Computed properties of ScIrRhGa (F-43m)

ScIrRhGa was modelled from ScIrCoGa (F-43m) by replacing Co by Rh.

Our DFT code relaxed the cell in r2SCAN, with our DFT code's soft PAW datasets, plane waves to 500 eV, Gaussian smearing of 0.1 eV. A copy was also relaxed with the hybrid HSE06 (our DFT code), PBEsol (our DFT code) and the machine-learned potential MACE-MPA-0.

Computing times, on virtual CPUs of a shared AMD EPYC server
Method | k-points | One run
r2SCAN (our DFT code) | 10×10×10 | 22 s on 1 CPU
r2SCAN (VASP) | 10×10×10 | not given
PBEsol (our DFT code) | 10×10×10 | 17 s on 1 CPU
r2SCAN+SOC (VASP) | 10×10×10 | not given
r2SCAN (our DFT code, second run) | 10×10×10 | 18 s on 1 CPU
HSE06 (our DFT code) | 8×8×8 | 46 s on 2 CPUs
RPA@PBEsol (VASP) | n/a | not given
MACE-MPA-0 | n/a | under 1 s on 1 CPU
PBEsol+DMFT (w2dynamics) | 16×16×16 | not given
One run is the wall time to compute the 4-atom cell from scratch, at fixed geometry with those k-points, plus any analysis of its bands, orbitals and charges, which differs between methods. The RPA's time for a cell covers about twenty starts of its program, on the primitive cell and several k-meshes, which count as one run. DMFT's k-points and times are for primitive cells, which can have fewer atoms, and one run covers its bands and all the iterations of its loop.

The Fermi velocity is from interpolated bands, which at times puts it 10 to 20% too low. HSE06 tends to make a metal's bands too wide and its moments too large, so a GGA is often nearer to measurement. The density of states is a broadened average over interpolated bands, and can be 20% or more from the value at the Fermi level itself.

The crystal is cubic, F-43m (No. 216), with a = 6.201 Å. Its sites are Sc 4a (0, 0, 0); Rh 4c (1/4, 1/4, 1/4); Ga 4b (0, 0, 1/2); Ir 4d (1/4, 1/4, 3/4).

Property | r2SCAN | HSE06 | PBEsol | MACE-MPA-0
Formation energy (eV/atom) | −0.968 | −1.129 | −0.891 | −0.879
Volume per atom (Å³) | 14.90 | 14.84 | 14.67 | 15.25
Bulk modulus (GPa) | n/a | 198 | 199 | 189
Density of states at E_F (states/eV per atom) | 0.15 | 0.09 | 0.16 | n/a
Shear modulus (GPa) | n/a | 101 | 83 | 74
Debye temperature from elasticity (K) | n/a | 401 | 364 | 346
Highest phonon at Γ (cm⁻¹) | 278 | 286 | 276 | 250
Mean Fermi velocity (10⁵ m/s) | 4.7 | n/a | 4.6 | n/a

It has no band gap in r2SCAN. It has none in HSE06 either. Dynamical mean-field theory (PBEsol+DMFT in w2dynamics; U = 4.5 eV and J = 0.67 eV on Rh d) describes the paramagnet at 600 K. Such results depend on U and J. The paramagnet is a Fermi liquid. It has a mass enhancement of 1.0 and no large unscreened d moment.

At 0 K, r2SCAN finds no imaginary vibration at the zone centre. The RPA's numerical error is about 5 meV per atom in a crystal with a clear gap and 15 in one without (40 in a magnetic metal), or at times three times that, so it doesn't resolve smaller differences. In RPA@PBEsol (VASP), at the r2SCAN geometry and so with some strain energy, this crystal's formation energy from the elements is −0.932 eV/atom.